Relaxed structures: Hg6ZnS2Se5

In Hg6ZnS2Se5, every Zn atom was replaced by Be or Mg. Each began in the structure of Hg6ZnS2Se5, and the atoms and the lattice relaxed within its symmetry.

Hg6ZnS2Se5 (R3m), relaxed in vdW-DF2 (VASP):
{"group": "R3m", "cell": {"a": 4.461, "c": 76.985}, "sites": [["Hg", "3a", 0, 0, 0.0003], ["Hg", "3a", 0, 0, 0.2838], ["Hg", "3a", 0, 0, 0.4293], ["Hg", "3a", 0, 0, 0.5713], ["Hg", "3a", 0, 0, 0.7169], ["Hg", "3a", 0, 0, 0.8547], ["S", "3a", 0, 0, 0.2492], ["S", "3a", 0, 0, 0.3946], ["Se", "3a", 0, 0, 0.1094], ["Se", "3a", 0, 0, 0.5351], ["Se", "3a", 0, 0, 0.6806], ["Se", "3a", 0, 0, 0.8184], ["Se", "3a", 0, 0, 0.9641], ["Zn", "3a", 0, 0, 0.1425]]}

Hg6ZnS2Se5 (R3m), relaxed in vdW-DF-cx (SIESTA):
{"group": "R3m", "cell": {"a": 4.27, "c": 73.691}, "sites": [["Hg", "3a", 0, 0, 0.0003], ["Hg", "3a", 0, 0, 0.2836], ["Hg", "3a", 0, 0, 0.4291], ["Hg", "3a", 0, 0, 0.5715], ["Hg", "3a", 0, 0, 0.717], ["Hg", "3a", 0, 0, 0.8548], ["S", "3a", 0, 0, 0.249], ["S", "3a", 0, 0, 0.3944], ["Se", "3a", 0, 0, 0.1091], ["Se", "3a", 0, 0, 0.5352], ["Se", "3a", 0, 0, 0.6806], ["Se", "3a", 0, 0, 0.8185], ["Se", "3a", 0, 0, 0.9641], ["Zn", "3a", 0, 0, 0.1427]]}

Hg6BeS2Se5 (R3m), relaxed in PBEsol (our DFT code):
{"group": "R3m", "cell": {"a": 4.174, "c": 72.535}, "sites": [["Be", "3a", 0, 0, 0.142], ["Hg", "3a", 0, 0, 0.0005], ["Hg", "3a", 0, 0, 0.2832], ["Hg", "3a", 0, 0, 0.4309], ["Hg", "3a", 0, 0, 0.57], ["Hg", "3a", 0, 0, 0.7179], ["Hg", "3a", 0, 0, 0.8525], ["S", "3a", 0, 0, 0.2487], ["S", "3a", 0, 0, 0.3964], ["Se", "3a", 0, 0, 0.1119], ["Se", "3a", 0, 0, 0.5338], ["Se", "3a", 0, 0, 0.6816], ["Se", "3a", 0, 0, 0.8162], ["Se", "3a", 0, 0, 0.9645]]}

Hg6BeS2Se5 (R3m), relaxed in vdW-DF2 (VASP):
{"group": "R3m", "cell": {"a": 4.391, "c": 76.645}, "sites": [["Be", "3a", 0, 0, 0.1413], ["Hg", "3a", 0, 0, 0.0005], ["Hg", "3a", 0, 0, 0.2831], ["Hg", "3a", 0, 0, 0.4312], ["Hg", "3a", 0, 0, 0.5697], ["Hg", "3a", 0, 0, 0.718], ["Hg", "3a", 0, 0, 0.8519], ["S", "3a", 0, 0, 0.2487], ["S", "3a", 0, 0, 0.3969], ["Se", "3a", 0, 0, 0.1126], ["Se", "3a", 0, 0, 0.5337], ["Se", "3a", 0, 0, 0.6819], ["Se", "3a", 0, 0, 0.8158], ["Se", "3a", 0, 0, 0.9646]]}

Hg6MgS2Se5 (R3m), relaxed in PBEsol (our DFT code):
{"group": "R3m", "cell": {"a": 4.269, "c": 72.981}, "sites": [["Hg", "3a", 0, 0, 0.0002], ["Hg", "3a", 0, 0, 0.2843], ["Hg", "3a", 0, 0, 0.428], ["Hg", "3a", 0, 0, 0.5724], ["Hg", "3a", 0, 0, 0.7163], ["Hg", "3a", 0, 0, 0.8562], ["Mg", "3a", 0, 0, 0.1428], ["S", "3a", 0, 0, 0.2495], ["S", "3a", 0, 0, 0.3932], ["Se", "3a", 0, 0, 0.1075], ["Se", "3a", 0, 0, 0.5359], ["Se", "3a", 0, 0, 0.6798], ["Se", "3a", 0, 0, 0.8199], ["Se", "3a", 0, 0, 0.964]]}

Hg6MgS2Se5 (R3m), relaxed in vdW-DF2 (VASP):
{"group": "R3m", "cell": {"a": 4.483, "c": 76.953}, "sites": [["Hg", "3a", 0, 0, 0.1448], ["Hg", "3a", 0, 0, 0.2832], ["Hg", "3a", 0, 0, 0.4283], ["Hg", "3a", 0, 0, 0.5712], ["Hg", "3a", 0, 0, 0.716], ["Hg", "3a", 0, 0, 0.9997], ["Mg", "3a", 0, 0, 0.8571], ["S", "3a", 0, 0, 0.6059], ["S", "3a", 0, 0, 0.7508], ["Se", "3a", 0, 0, 0.036], ["Se", "3a", 0, 0, 0.1814], ["Se", "3a", 0, 0, 0.3198], ["Se", "3a", 0, 0, 0.4647], ["Se", "3a", 0, 0, 0.8913]]}

Hg6MgS2Se5 (R3m), relaxed in vdW-DF-cx (SIESTA):
{"group": "R3m", "cell": {"a": 4.315, "c": 73.534}, "sites": [["Hg", "3a", 0, 0, 0.0003], ["Hg", "3a", 0, 0, 0.2841], ["Hg", "3a", 0, 0, 0.4281], ["Hg", "3a", 0, 0, 0.5725], ["Hg", "3a", 0, 0, 0.7166], ["Hg", "3a", 0, 0, 0.8561], ["Mg", "3a", 0, 0, 0.1428], ["S", "3a", 0, 0, 0.2493], ["S", "3a", 0, 0, 0.3932], ["Se", "3a", 0, 0, 0.1075], ["Se", "3a", 0, 0, 0.5359], ["Se", "3a", 0, 0, 0.68], ["Se", "3a", 0, 0, 0.8196], ["Se", "3a", 0, 0, 0.9639]]}
